Crystal record: Na2SrPbCl6 (R3)

The starting structure is a calculated one from the Alexandria database (agm004962973).

Structure relaxed by r2SCAN in our DFT code. Also run on that structure: the hybrid HSE06 (VASP) and the hybrid DD-RSH-CAM+SOC (our DFT code). Relaxed separately: PBEsol (our DFT code).

Computing times, on virtual CPUs of a shared AMD EPYC server
Method | k-points | One run
r2SCAN (our DFT code) | 4×4×4 | 50 s on 1 CPU
PBEsol (our DFT code) | 4×4×4 | 29 s on 1 CPU
mBJ (VASP) | 4×4×4 | not given
TASK (GPAW) | 4×4×4 | not given
HSE06 (VASP) | 2×2×2 | not given
DD-RSH-CAM+SOC (our DFT code) | 2×2×2 | 2.3 min on 2 CPUs
HSE06+BSE (VASP) | 4×4×4 | not given
One run is the wall time to compute the 10-atom cell from scratch, at fixed geometry with those k-points, plus any analysis of its bands, orbitals and charges, which differs between methods. One run of DD-RSH-CAM+SOC (our DFT code) leaves out the run for its permittivity. The time of a method with +BSE in its name includes its semilocal bands and screening, but not the run whose gap it borrows.

DD-RSH-CAM is a range-separated dielectric-dependent hybrid on PBE, with full exact exchange at short range and a share 1/ε∞ at long range. Its range is here the published mean, and isn't fitted. By the cell's electronic permittivity in r2SCAN, 1/ε∞ is 35.1%.

Band gap (eV): r2SCAN gives 4.79, HSE06 gives 5.38, PBEsol gives 4.30, DD-RSH-CAM+SOC gives 6.35
Formation energy (eV/atom): r2SCAN gives −2.086, PBEsol gives −1.848
Volume per atom (Å³): r2SCAN gives 28.57, PBEsol gives 28.15
Mean static permittivity: r2SCAN gives 7.9, PBEsol gives 8.1
Bulk modulus (GPa): PBEsol gives 22
Harmonic-mean electron mass (m_e): r2SCAN gives 1.265, PBEsol gives 1.266
Long-wavelength refractive index: r2SCAN gives 1.69, PBEsol gives 1.75
Shear modulus (GPa): PBEsol gives 8

In r2SCAN the gap is direct; the valence edge is mainly Cl p; the conduction edge is mainly Pb p. mBJ in the program VASP disagrees on the harmonic-mean electron mass, giving 2.671 m_e. TASK in the program GPAW disagrees on the harmonic-mean electron mass, giving 2.296 m_e. Excitons were added by the Bethe-Salpeter equation (HSE06+BSE, in VASP), on PBEsol bands moved rigidly to the gap of HSE06. In tests, such excitons' binding energies lay up to 35% above those of published calculations. The ions are held still. In a polar crystal their screening weakens the real binding, at times severalfold if it is well under 1 eV. The equation's k-mesh and limited bands can put its refractive index 5% off, or 10% near the absorption edge. HSE06's gap is often 1 to 3 eV too narrow in a wide-gap crystal, and about 1 eV in a thin film, which puts the excitons too low by as much, and an index up to 15% too high. In HSE06+BSE, the lowest direct exciton's binding energy is 1.06 eV, the lowest bright exciton's energy is 4.32 eV and the mean refractive index at 589 nm is 1.96. The binding energy counts from the smallest direct gap, and that exciton is bright.

At 0 K, r2SCAN finds no imaginary vibration at the zone centre.

Trigonal, R3 (No. 146, hexagonal axes), with a = 7.203 Å, c = 19.077 Å
Na 3a (0, 0, 0.0005), 3a (0, 0, 0.4999)
Cl 9b (0.0261, 0.6499, 0.2663), 9b (0.0211, 0.3095, 0.0988)
Sr 3a (0, 0, 0.2026)
Pb 3a (0, 0, 0.7022)

Na has 6 Cl at 2.75 to 2.87 Å; Sr has 6 Cl at 2.89 to 2.93 Å; Pb has 6 Cl at 2.91 Å.